Relaxed structures: LaAlO3

Biaxial strain was applied to LaAlO3 in the (001) plane. Positive strain is tensile. The atoms and the rest of the lattice relaxed, so that the only stress is the imposed one.

LaAlO3 (Pm-3m), -2% biaxial strain in the (001) plane, relaxed in r2SCAN (VASP):
{"group": "P4/mmm", "cell": {"a": 3.708, "c": 3.843}, "sites": [["Al", "1d", 0.5, 0.5, 0.5], ["La", "1a", 0, 0, 0], ["O", "1c", 0.5, 0.5, 0], ["O", "2e", 0, 0.5, 0.5]]}

LaAlO3 (Pm-3m), -2% biaxial strain in the (001) plane, relaxed in PBEsol (ABINIT):
{"group": "P4/mmm", "cell": {"a": 3.692, "c": 3.824}, "sites": [["Al", "1d", 0.5, 0.5, 0.5], ["La", "1a", 0, 0, 0], ["O", "1c", 0.5, 0.5, 0], ["O", "2e", 0, 0.5, 0.5]]}

LaAlO3 (Pm-3m), -2% biaxial strain in the (001) plane, relaxed in LDA (Quantum ESPRESSO):
{"group": "P4/mmm", "cell": {"a": 3.668, "c": 3.799}, "sites": [["Al", "1d", 0.5, 0.5, 0.5], ["La", "1a", 0, 0, 0], ["O", "1c", 0.5, 0.5, 0], ["O", "2e", 0, 0.5, 0.5]]}

LaAlO3 (Pm-3m), -2% biaxial strain in the (001) plane, relaxed in PBEsol+D3(BJ) (SIESTA):
{"group": "P4/mmm", "cell": {"a": 3.68, "c": 3.806}, "sites": [["Al", "1d", 0.5, 0.5, 0.5], ["La", "1a", 0, 0, 0], ["O", "1c", 0.5, 0.5, 0], ["O", "2e", 0, 0.5, 0.5]]}

LaAlO3 (Pm-3m), -1% biaxial strain in the (001) plane, relaxed in r2SCAN (VASP):
{"group": "P4/mmm", "cell": {"a": 3.746, "c": 3.813}, "sites": [["Al", "1d", 0.5, 0.5, 0.5], ["La", "1a", 0, 0, 0], ["O", "1c", 0.5, 0.5, 0], ["O", "2e", 0, 0.5, 0.5]]}

LaAlO3 (Pm-3m), -1% biaxial strain in the (001) plane, relaxed in PBEsol (ABINIT):
{"group": "P4/mmm", "cell": {"a": 3.73, "c": 3.795}, "sites": [["Al", "1d", 0.5, 0.5, 0.5], ["La", "1a", 0, 0, 0], ["O", "1c", 0.5, 0.5, 0], ["O", "2e", 0, 0.5, 0.5]]}

LaAlO3 (Pm-3m), -1% biaxial strain in the (001) plane, relaxed in LDA (Quantum ESPRESSO):
{"group": "P4/mmm", "cell": {"a": 3.706, "c": 3.771}, "sites": [["Al", "1d", 0.5, 0.5, 0.5], ["La", "1a", 0, 0, 0], ["O", "1c", 0.5, 0.5, 0], ["O", "2e", 0, 0.5, 0.5]]}

LaAlO3 (Pm-3m), -1% biaxial strain in the (001) plane, relaxed in PBEsol+D3(BJ) (SIESTA):
{"group": "P4/mmm", "cell": {"a": 3.717, "c": 3.78}, "sites": [["Al", "1d", 0.5, 0.5, 0.5], ["La", "1a", 0, 0, 0], ["O", "1c", 0.5, 0.5, 0], ["O", "2e", 0, 0.5, 0.5]]}

LaAlO3 (Pm-3m), +1% biaxial strain in the (001) plane, relaxed in r2SCAN (VASP):
{"group": "P4/mmm", "cell": {"a": 3.822, "c": 3.756}, "sites": [["Al", "1d", 0.5, 0.5, 0.5], ["La", "1a", 0, 0, 0], ["O", "1c", 0.5, 0.5, 0], ["O", "2e", 0, 0.5, 0.5]]}

LaAlO3 (Pm-3m), +1% biaxial strain in the (001) plane, relaxed in LDA (Quantum ESPRESSO):
{"group": "P4/mmm", "cell": {"a": 3.781, "c": 3.717}, "sites": [["Al", "1d", 0.5, 0.5, 0.5], ["La", "1a", 0, 0, 0], ["O", "1c", 0.5, 0.5, 0], ["O", "2e", 0, 0.5, 0.5]]}

LaAlO3 (Pm-3m), +1% biaxial strain in the (001) plane, relaxed in PBEsol+D3(BJ) (SIESTA):
{"group": "P4/mmm", "cell": {"a": 3.792, "c": 3.731}, "sites": [["Al", "1d", 0.5, 0.5, 0.5], ["La", "1a", 0, 0, 0], ["O", "1c", 0.5, 0.5, 0], ["O", "2e", 0, 0.5, 0.5]]}

LaAlO3 (Pm-3m), +2% biaxial strain in the (001) plane, relaxed in r2SCAN (VASP):
{"group": "P4/mmm", "cell": {"a": 3.86, "c": 3.73}, "sites": [["Al", "1d", 0.5, 0.5, 0.5], ["La", "1a", 0, 0, 0], ["O", "1c", 0.5, 0.5, 0], ["O", "2e", 0, 0.5, 0.5]]}

LaAlO3 (Pm-3m), +2% biaxial strain in the (001) plane, relaxed in PBEsol (ABINIT):
{"group": "P4/mmm", "cell": {"a": 3.843, "c": 3.717}, "sites": [["Al", "1d", 0.5, 0.5, 0.5], ["La", "1a", 0, 0, 0], ["O", "1c", 0.5, 0.5, 0], ["O", "2e", 0, 0.5, 0.5]]}

LaAlO3 (Pm-3m), +2% biaxial strain in the (001) plane, relaxed in LDA (Quantum ESPRESSO):
{"group": "P4/mmm", "cell": {"a": 3.818, "c": 3.692}, "sites": [["Al", "1d", 0.5, 0.5, 0.5], ["La", "1a", 0, 0, 0], ["O", "1c", 0.5, 0.5, 0], ["O", "2e", 0, 0.5, 0.5]]}

LaAlO3 (Pm-3m), +2% biaxial strain in the (001) plane, relaxed in PBEsol+D3(BJ) (SIESTA):
{"group": "P4/mmm", "cell": {"a": 3.83, "c": 3.708}, "sites": [["Al", "1d", 0.5, 0.5, 0.5], ["La", "1a", 0, 0, 0], ["O", "1c", 0.5, 0.5, 0], ["O", "2e", 0, 0.5, 0.5]]}

LaAlO3 (Pm-3m), +2% biaxial strain in the (001) plane, other dimensions held, relaxed in r2SCAN (VASP):
{"group": "P4/mmm", "cell": {"a": 3.86, "c": 3.784}, "sites": [["Al", "1d", 0.5, 0.5, 0.5], ["La", "1a", 0, 0, 0], ["O", "1c", 0.5, 0.5, 0], ["O", "2e", 0, 0.5, 0.5]]}

LaAlO3 (Pm-3m), +2% biaxial strain in the (001) plane, other dimensions held, relaxed in PBEsol (ABINIT):
{"group": "P4/mmm", "cell": {"a": 3.843, "c": 3.768}, "sites": [["Al", "1d", 0.5, 0.5, 0.5], ["La", "1a", 0, 0, 0], ["O", "1c", 0.5, 0.5, 0], ["O", "2e", 0, 0.5, 0.5]]}

LaAlO3 (Pm-3m), +2% biaxial strain in the (001) plane, other dimensions held, relaxed in LDA (Quantum ESPRESSO):
{"group": "P4/mmm", "cell": {"a": 3.818, "c": 3.743}, "sites": [["Al", "1d", 0.5, 0.5, 0.5], ["La", "1a", 0, 0, 0], ["O", "1c", 0.5, 0.5, 0], ["O", "2e", 0, 0.5, 0.5]]}

LaAlO3 (Pm-3m), +2% biaxial strain in the (001) plane, other dimensions held, relaxed in PBEsol+D3(BJ) (SIESTA):
{"group": "P4/mmm", "cell": {"a": 3.83, "c": 3.755}, "sites": [["Al", "1d", 0.5, 0.5, 0.5], ["La", "1a", 0, 0, 0], ["O", "1c", 0.5, 0.5, 0], ["O", "2e", 0, 0.5, 0.5]]}
